Relaxed structures: GeS

Sheets with different numbers of (100) layers were taken from layered GeS, stacked as in the bulk. Each sheet stands free in vacuum, and its atoms and in-plane lattice relaxed.

GeS (Pnma), relaxed in PBE+rVV10L (VASP):
{"group": "Pnma", "cell": {"a": 10.538, "b": 3.699, "c": 4.271}, "sites": [["Ge", "4c", 0.1218, 0.25, 0.1245], ["S", "4c", 0.1491, 0.75, 0.5037]]}

A sheet of GeS (Pnma), 1 layer, relaxed in rVV10 (our DFT code):
4
Lattice="3.7348 0 0 0 4.3891 0 0 0 15.7002" pbc="T T F"
Ge 2.801 3.809 6.558
S 0.934 2.153 6.757
S 2.801 4.348 8.943
Ge 0.934 1.614 9.142

A sheet of GeS (Pnma), 2 layers, relaxed in rVV10 (our DFT code):
8
Lattice="3.726 0 0 0 4.4065 0 0 0 21.1034" pbc="T T F"
Ge 2.794 3.843 6.544
S 0.931 2.201 6.779
S 2.794 4.397 8.937
Ge 0.931 1.629 9.187
Ge 2.794 2.778 11.916
S 0.931 0.009 12.167
S 2.794 2.205 14.325
Ge 0.931 0.564 14.559

A sheet of GeS (Pnma), 3 layers, relaxed in rVV10 (our DFT code):
12
Lattice="3.7256 0 0 0 4.4087 0 0 0 26.5066" pbc="T T F"
Ge 2.794 3.826 6.553
S 0.931 2.185 6.787
S 2.794 4.382 8.947
Ge 0.931 1.612 9.198
Ge 2.794 2.794 11.903
S 0.931 0.008 12.184
S 2.794 2.212 14.322
Ge 0.931 0.59 14.604
Ge 2.794 3.816 17.309
S 0.931 2.177 17.56
S 2.794 4.389 19.72
Ge 0.931 1.621 19.954

A sheet of GeS (Pnma), 5 layers, relaxed in rVV10 (our DFT code):
20
Lattice="3.7253 0 0 0 4.4076 0 0 0 37.3129" pbc="T T F"
Ge 2.794 3.828 6.558
S 0.931 2.186 6.792
S 2.794 4.383 8.953
Ge 0.931 1.615 9.203
Ge 2.794 2.804 11.914
S 0.931 0.019 12.194
S 2.794 2.224 14.336
Ge 0.931 0.599 14.616
Ge 2.794 3.792 17.304
S 0.931 2.168 17.585
S 2.794 4.372 19.728
Ge 0.931 1.588 20.008
Ge 2.794 2.803 22.697
S 0.931 0.02 22.977
S 2.794 2.223 25.119
Ge 0.931 0.6 25.399
Ge 2.794 3.819 28.11
S 0.931 2.179 28.36
S 2.794 4.39 30.521
Ge 0.931 1.624 30.755

A sheet of GeS (Pnma), 5 layers, relaxed in PBE+rVV10L (VASP):
20
Lattice="3.7005 0 0 0 4.2699 0 0 0 37.3129" pbc="T T F"
Ge 2.775 3.766 6.816
S 0.925 2.123 7.035
S 2.775 4.249 9.198
Ge 0.925 1.62 9.438
Ge 2.775 2.651 12.04
S 0.925 4.269 12.326
S 2.775 2.134 14.452
Ge 0.925 0.514 14.739
Ge 2.775 3.72 17.305
S 0.925 2.102 17.592
S 2.775 4.237 19.721
Ge 0.925 1.586 20.008
Ge 2.775 2.649 22.574
S 0.925 4.269 22.86
S 2.775 2.134 24.987
Ge 0.925 0.516 25.273
Ge 2.775 3.755 27.875
S 0.925 2.114 28.115
S 2.775 4.258 30.278
Ge 0.925 1.631 30.497
